Relaxed structures: Ag2CuAsSe4

In Ag2CuAsSe4, every Cu atom was replaced by Li, Na or Au. Each began in the structure of Ag2CuAsSe4, and the atoms and the lattice relaxed within its symmetry.

Ag2CuAsSe4 (I-4), relaxed in HSEsol:
{"group": "I-4", "cell": {"a": 5.894, "c": 10.865}, "sites": [["Ag", "2a", 0, 0, 0], ["Ag", "2d", 0, 0.5, 0.75], ["As", "2c", 0, 0.5, 0.25], ["Cu", "2b", 0, 0, 0.5], ["Se", "8g", 0.2133, 0.2567, 0.3763]]}

Ag2LiAsSe4 (I-4), relaxed in PBEsol:
{"group": "I-4", "cell": {"a": 5.858, "c": 11.375}, "sites": [["Ag", "2a", 0, 0, 0], ["Ag", "2d", 0, 0.5, 0.75], ["As", "2c", 0, 0.5, 0.25], ["Li", "2b", 0, 0, 0.5], ["Se", "8g", 0.2263, 0.2628, 0.3725]]}

Ag2LiAsSe4 (I-4), relaxed in r2SCAN+D3(BJ):
{"group": "I-4", "cell": {"a": 5.929, "c": 11.179}, "sites": [["Ag", "2a", 0, 0, 0], ["Ag", "2d", 0, 0.5, 0.75], ["As", "2c", 0, 0.5, 0.25], ["Li", "2b", 0, 0, 0.5], ["Se", "8g", 0.2188, 0.2645, 0.3727]]}

Ag2LiAsSe4 (I-4), relaxed in HSE06:
{"group": "I-4", "cell": {"a": 5.985, "c": 11.357}, "sites": [["Ag", "2a", 0, 0, 0], ["Ag", "2d", 0, 0.5, 0.75], ["As", "2c", 0, 0.5, 0.25], ["Li", "2b", 0, 0, 0.5], ["Se", "8g", 0.2161, 0.2684, 0.371]]}

Ag2LiAsSe4 (I-4), relaxed in HSEsol:
{"group": "I-4", "cell": {"a": 5.881, "c": 11.268}, "sites": [["Ag", "2a", 0, 0, 0], ["Ag", "2d", 0, 0.5, 0.75], ["As", "2c", 0, 0.5, 0.25], ["Li", "2b", 0, 0, 0.5], ["Se", "8g", 0.2191, 0.2664, 0.3714]]}

Ag2NaAsSe4 (I-4), relaxed in PBEsol:
{"group": "I-4", "cell": {"a": 5.875, "c": 12.345}, "sites": [["Ag", "2a", 0, 0, 0], ["Ag", "2d", 0, 0.5, 0.75], ["As", "2c", 0, 0.5, 0.25], ["Na", "2b", 0, 0, 0.5], ["Se", "8g", 0.2155, 0.7477, 0.138]]}

Ag2NaAsSe4 (I-4), relaxed in r2SCAN+D3(BJ):
{"group": "I-4", "cell": {"a": 5.928, "c": 12.208}, "sites": [["Ag", "2a", 0, 0, 0], ["Ag", "2d", 0, 0.5, 0.75], ["As", "2c", 0, 0.5, 0.25], ["Na", "2b", 0, 0, 0.5], ["Se", "8g", 0.2154, 0.7387, 0.1377]]}

Ag2NaAsSe4 (I-4), relaxed in HSE06:
{"group": "I-4", "cell": {"a": 6.024, "c": 12.266}, "sites": [["Ag", "2a", 0, 0, 0], ["Ag", "2d", 0, 0.5, 0.75], ["As", "2c", 0, 0.5, 0.25], ["Na", "2b", 0, 0, 0.5], ["Se", "8g", 0.2114, 0.7348, 0.1391]]}

Ag2NaAsSe4 (I-4), relaxed in HSEsol:
{"group": "I-4", "cell": {"a": 5.906, "c": 12.211}, "sites": [["Ag", "2a", 0, 0, 0], ["Ag", "2d", 0, 0.5, 0.75], ["As", "2c", 0, 0.5, 0.25], ["Na", "2b", 0, 0, 0.5], ["Se", "8g", 0.2131, 0.7387, 0.1388]]}

Ag2AuAsSe4 (I-4), relaxed in PBEsol:
{"group": "I-4", "cell": {"a": 5.897, "c": 11.59}, "sites": [["Ag", "2a", 0, 0, 0], ["Ag", "2d", 0, 0.5, 0.75], ["As", "2c", 0, 0.5, 0.25], ["Au", "2b", 0, 0, 0.5], ["Se", "8g", 0.2338, 0.2603, 0.3719]]}

Ag2AuAsSe4 (I-4), relaxed in r2SCAN+D3(BJ):
{"group": "I-4", "cell": {"a": 5.956, "c": 11.486}, "sites": [["Ag", "2a", 0, 0, 0], ["Ag", "2d", 0, 0.5, 0.75], ["As", "2c", 0, 0.5, 0.25], ["Au", "2b", 0, 0, 0.5], ["Se", "8g", 0.2274, 0.2658, 0.37]]}

Ag2AuAsSe4 (I-4), relaxed in HSE06:
{"group": "I-4", "cell": {"a": 6.03, "c": 11.523}, "sites": [["Ag", "2a", 0, 0, 0], ["Ag", "2d", 0, 0.5, 0.75], ["As", "2c", 0, 0.5, 0.25], ["Au", "2b", 0, 0, 0.5], ["Se", "8g", 0.2222, 0.2698, 0.3689]]}

Ag2AuAsSe4 (I-4), relaxed in HSEsol:
{"group": "I-4", "cell": {"a": 5.934, "c": 11.391}, "sites": [["Ag", "2a", 0, 0, 0], ["Ag", "2d", 0, 0.5, 0.75], ["As", "2c", 0, 0.5, 0.25], ["Au", "2b", 0, 0, 0.5], ["Se", "8g", 0.2256, 0.268, 0.3695]]}

Ag2NaAsSe4 (I-4), held on the lattice of Ag2CuAsSe4, relaxed in r2SCAN:
{"group": "I-4", "cell": {"a": 5.972, "c": 10.921}, "sites": [["Ag", "2a", 0, 0, 0], ["Ag", "2d", 0, 0.5, 0.75], ["As", "2c", 0, 0.5, 0.25], ["Na", "2b", 0, 0, 0.5], ["Se", "8g", 0.2208, 0.7362, 0.1339]]}

Ag2NaAsSe4 (I-4), held on the lattice of Ag2CuAsSe4, relaxed in PBEsol:
{"group": "I-4", "cell": {"a": 5.872, "c": 10.966}, "sites": [["Ag", "2a", 0, 0, 0], ["Ag", "2d", 0, 0.5, 0.75], ["As", "2c", 0, 0.5, 0.25], ["Na", "2b", 0, 0, 0.5], ["Se", "8g", 0.2236, 0.7424, 0.1336]]}

Ag2NaAsSe4 (I-4), held on the lattice of Ag2CuAsSe4, relaxed in r2SCAN+D3(BJ):
{"group": "I-4", "cell": {"a": 5.942, "c": 10.813}, "sites": [["Ag", "2a", 0, 0, 0], ["Ag", "2d", 0, 0.5, 0.75], ["As", "2c", 0, 0.5, 0.25], ["Na", "2b", 0, 0, 0.5], ["Se", "8g", 0.2221, 0.7359, 0.1334]]}

Ag2NaAsSe4 (I-4), held on the lattice of Ag2CuAsSe4, relaxed in HSE06:
{"group": "I-4", "cell": {"a": 5.99, "c": 10.992}, "sites": [["Ag", "2a", 0, 0, 0], ["Ag", "2d", 0, 0.5, 0.75], ["As", "2c", 0, 0.5, 0.25], ["Na", "2b", 0, 0, 0.5], ["Se", "8g", 0.2186, 0.7335, 0.1343]]}

Ag2NaAsSe4 (I-4), held on the lattice of Ag2CuAsSe4, relaxed in HSEsol:
{"group": "I-4", "cell": {"a": 5.893, "c": 10.869}, "sites": [["Ag", "2a", 0, 0, 0], ["Ag", "2d", 0, 0.5, 0.75], ["As", "2c", 0, 0.5, 0.25], ["Na", "2b", 0, 0, 0.5], ["Se", "8g", 0.2207, 0.7359, 0.134]]}
